Crystal record: MgCaAsBr (P-6m2)

MgCaAsBr was modelled from MgCdAsBr (P3m1; itself made from MgTe by substitution) by replacing Cd by Ca.

We optimised the atoms and lattice with plane-wave PBE in VASP, keeping the symmetry. We then ran the hybrid HSE06 (VASP) on the result. For comparison we relaxed it with the machine-learned potential PET-OMAD-S+D3(BJ).

Computing times, on virtual CPUs of a shared server
Method | k-points | One run
PBE (VASP) | 8×8×4 | 45 s on 1 CPU
SCAN (VASP) | 8×8×4 | 2.8 min on 2 CPUs
HSE06 (VASP) | 4×4×2 | 2.4 min on 1 CPU
PET-OMAD-S+D3(BJ) | n/a | 1.1 s on 1 CPU
One run is the wall time to compute the 4-atom cell from scratch, at fixed geometry with those k-points, plus any analysis of its bands, orbitals and charges, which differs between methods.

The cell's proportions changed by 31% as it relaxed. The formation energy's elemental references include the Br2 molecule.

{"space_group": "P-6m2 (No. 187)", "abc_angstrom": [4.847, 4.847, 5.925], "angles": [90, 90, 120], "sites": [["Mg", "1e", 0.6667, 0.3333, 0], ["As", "1c", 0.3333, 0.6667, 0], ["Br", "1f", 0.6667, 0.3333, 0.5], ["Ca", "1d", 0.3333, 0.6667, 0.5]]}

Property | Method and value
Band gap (eV) | PBE gives 1.04, HSE06 gives 1.69
Formation energy (eV/atom) | PBE gives −1.106, PET-OMAD-S+D3(BJ) gives −1.154
Volume per atom (Å³) | PBE gives 30.14, PET-OMAD-S+D3(BJ) gives 27.80
Bulk modulus (GPa) | PBE gives 35, PET-OMAD-S+D3(BJ) gives 41
Harmonic-mean electron mass (m_e) | PBE gives 0.124
Harmonic-mean hole mass (m_e) | PBE gives 0.31

In PBE the gap is direct; the valence edge is mainly As p; the conduction edge is mainly As s and Mg s.

At 0 K, PBE finds no imaginary vibration at the zone centre, though PET-OMAD-S+D3(BJ) finds it unstable, with imaginary vibration in a supercell of 32 atoms (down to 33i cm⁻¹).